Hexagonal TlVP2Br2 from first principles

This crystal was modelled from InVP2Br2 (P-6m2; itself made from WS2 by substitution) by replacing In by Tl.

The geometry is from PBE+D3(BJ) (GPAW, 550 eV cutoff) under symmetry constraints.

Computing times, on virtual CPUs of a shared server
Method | k-points | One run
PBE+D3(BJ) (GPAW) | 12×12×3 | 2.3 min on 2 CPUs
One run is the wall time to compute the 6-atom cell from scratch, at fixed geometry with those k-points, plus any analysis of its bands, orbitals and charges, which differs between methods.

A machine-learned potential finds that this structure, once disturbed, distorts and gains at least 194 meV per atom. The density of states is a broadened average over interpolated bands, and can be 20% or more from the value at the Fermi level itself. The formation energy's elemental references include the Br2 molecule and orthorhombic P.

The crystal is hexagonal (P-6m2). Its primitive cell in POSCAR format:
TlVP2Br2
1.0
3.6981 0 0
-1.849 3.2026 0
0 0 11.6688
P V Br Tl
2 1 2 1
Direct
0.3333 0.6667 0.9038
0.3333 0.6667 0.0962
0 0 0
0 0 0.3156
0 0 0.6844
0.3333 0.6667 0.5

Formation energy (eV/atom): PBE+D3(BJ) gives −0.358
Volume per atom (Å³): PBE+D3(BJ) gives 23.03
Density of states at E_F (states/eV per atom): PBE+D3(BJ) gives 0.50

It has no band gap in PBE+D3(BJ), and the states at the Fermi level are mainly V d and Br p.